Relaxed structures: In4SbP3

In In4SbP3, a fraction x of the In atoms was replaced by Ga. Every composition used one cell of 8 atoms with 4 of these sites, and the atoms and the lattice relaxed.

In4SbP3 (P-43m), relaxed in PBEsol+D3(BJ)-ATM (our DFT code):
{"group": "P-43m", "cell": {"a": 5.984}, "sites": [["In", "4e", 0.2379, 0.2379, 0.7621], ["P", "3d", 0, 0, 0.5], ["Sb", "1b", 0.5, 0.5, 0.5]]}

In3GaSbP3 (R3m), relaxed in LDA (VASP):
{"group": "R3m", "cell": {"a": 8.3, "c": 10.238}, "sites": [["Ga", "3a", 0, 0, 0.9868], ["In", "9b", 0.1741, 0.3483, 0.3386], ["P", "9b", 0.1737, 0.3475, 0.5864], ["Sb", "3a", 0, 0, 0.2383]]}

In3GaSbP3 (R3m), relaxed in PBEsol+D3(BJ)-ATM (our DFT code):
{"group": "R3m", "cell": {"a": 8.289, "c": 10.232}, "sites": [["Ga", "3a", 0, 0, 0.9864], ["In", "9b", 0.1742, 0.3484, 0.3387], ["P", "9b", 0.1737, 0.3475, 0.5865], ["Sb", "3a", 0, 0, 0.2379]]}

In2Ga2SbP3 (Cmm2), relaxed in LDA (VASP):
{"group": "Cmm2", "cell": {"a": 8.11, "b": 8.182, "c": 5.809}, "sites": [["Ga", "4e", 0, 0.2629, 0.011], ["In", "4d", 0.238, 0.5, 0.4865], ["P", "2b", 0, 0.5, 0.7729], ["P", "4c", 0.25, 0.25, 0.2307], ["Sb", "2a", 0, 0, 0.7706]]}

In2Ga2SbP3 (Cmm2), relaxed in PBEsol+D3(BJ)-ATM (our DFT code):
{"group": "Cmm2", "cell": {"a": 8.102, "b": 8.174, "c": 5.805}, "sites": [["Ga", "4e", 0, 0.2632, 0.0111], ["In", "4d", 0.2381, 0.5, 0.4864], ["P", "2b", 0, 0.5, 0.7728], ["P", "4c", 0.25, 0.25, 0.2306], ["Sb", "2a", 0, 0, 0.7711]]}

InGa3SbP3 (R3m), relaxed in PBEsol+D3(BJ)-ATM (our DFT code):
{"group": "R3m", "cell": {"a": 8.029, "c": 9.777}, "sites": [["Ga", "9b", 0.0164, 0.5082, 0.4961], ["In", "3a", 0, 0, 0.5145], ["P", "9b", 0.1739, 0.3477, 0.5854], ["Sb", "3a", 0, 0, 0.2412]]}

InGa3SbP3 (R3m), relaxed in r2SCAN (our DFT code):
{"group": "R3m", "cell": {"a": 8.125, "c": 9.904}, "sites": [["Ga", "9b", 0.0159, 0.508, 0.4964], ["In", "3a", 0, 0, 0.5135], ["P", "9b", 0.1736, 0.3473, 0.5854], ["Sb", "3a", 0, 0, 0.2411]]}

Ga4SbP3 (P-43m), relaxed in LDA (VASP):
{"group": "P-43m", "cell": {"a": 5.562}, "sites": [["Ga", "4e", 0.2374, 0.2374, 0.7626], ["P", "3d", 0, 0, 0.5], ["Sb", "1b", 0.5, 0.5, 0.5]]}

Ga4SbP3 (P-43m), relaxed in PBEsol+D3(BJ)-ATM (our DFT code):
{"group": "P-43m", "cell": {"a": 5.56}, "sites": [["Ga", "4e", 0.2373, 0.2373, 0.7627], ["P", "3d", 0, 0, 0.5], ["Sb", "1b", 0.5, 0.5, 0.5]]}
